Relaxed structures: NaSi2N3

Films of NaSi2N3 with (110) faces were cut to different thicknesses. Each has the bulk's composition, and bare surfaces. The in-plane lattice was held at the bulk's, and all atoms relaxed.

NaSi2N3 (Cmc21), relaxed in PBEsol (VASP):
{"group": "Cmc2_1", "cell": {"a": 9.493, "b": 5.503, "c": 4.882}, "sites": [["N", "4a", 0, 0.2273, 0.0317], ["N", "8b", 0.2191, 0.1255, 0.6402], ["Na", "4a", 0, 0.3363, 0.5145], ["Si", "8b", 0.1706, 0.1538, 0.9882]]}

The (110) surface of NaSi2N3 (Cmc21), 4.8 Å film, relaxed in PBEsol (VASP):
12
Lattice="5.4865 0 0 0 4.8822 0 0 0 16.2813" pbc="T T F"
Na 1.677 0.112 6.091
N 4.092 0.676 6.563
N 2.056 2.749 6.958
Si 3.61 2.181 7.069
N 4.84 3.117 7.809
Si 4.576 4.851 8.05
Si 0.943 2.41 8.231
N 0.68 0.676 8.473
Si 1.909 4.622 9.212
N 3.463 0.308 9.323
N 1.428 3.117 9.718
Na 3.842 2.553 10.191

The (110) surface of NaSi2N3 (Cmc21), 9.5 Å film, relaxed in PBEsol (VASP):
24
Lattice="5.4865 0 0 0 4.8822 0 0 0 21.0421" pbc="T T F"
Na 1.667 0.067 6.249
N 4.125 0.674 6.498
Si 3.62 2.165 7.007
N 2.058 2.691 7.017
N 4.84 3.121 7.744
Si 4.531 4.845 8.005
Si 0.895 2.386 8.214
N 0.598 0.679 8.556
N 3.374 0.208 9.231
Si 1.767 4.838 9.665
N 1.311 3.126 9.775
Na 3.664 2.57 9.871
Na 4.615 0.129 11.171
N 1.481 0.685 11.267
Si 1.025 2.397 11.377
N 4.904 2.649 11.811
N 2.194 3.12 12.486
Si 1.897 4.827 12.828
Si 3.748 2.404 13.037
N 3.438 0.68 13.298
N 0.734 0.25 14.025
Si 4.659 4.606 14.035
N 4.153 3.115 14.544
Na 1.125 2.508 14.793

The (110) surface of NaSi2N3 (Cmc21), 14.3 Å film, relaxed in PBEsol (VASP):
36
Lattice="5.4865 0 0 0 4.8822 0 0 0 25.8029" pbc="T T F"
Na 1.675 0.064 6.241
N 4.113 0.664 6.518
Si 3.624 2.165 7.006
N 2.066 2.701 7.007
N 4.847 3.116 7.738
Si 4.544 4.84 8.022
Si 0.902 2.382 8.197
N 0.628 0.672 8.528
N 3.412 0.182 9.276
Si 1.784 4.834 9.653
N 1.3 3.126 9.76
Na 3.687 2.556 9.889
N 1.479 0.693 11.239
Na 4.607 0.085 11.338
Si 1.018 2.391 11.347
N 4.918 2.605 11.863
N 2.199 3.141 12.435
Si 1.852 4.837 12.797
Si 3.7 2.396 13.006
N 3.352 0.7 13.368
N 0.634 0.164 13.94
Na 0.945 2.526 14.465
Si 4.534 4.832 14.456
N 4.073 3.134 14.564
Na 1.865 0.115 15.914
N 4.252 0.685 16.043
Si 3.768 2.393 16.15
N 2.14 2.624 16.527
N 4.924 3.113 17.275
Si 4.65 4.823 17.606
Si 1.008 2.398 17.781
N 0.705 0.675 18.065
N 3.486 0.26 18.795
Si 1.927 4.606 18.797
N 1.438 3.105 19.285
Na 3.877 2.506 19.562
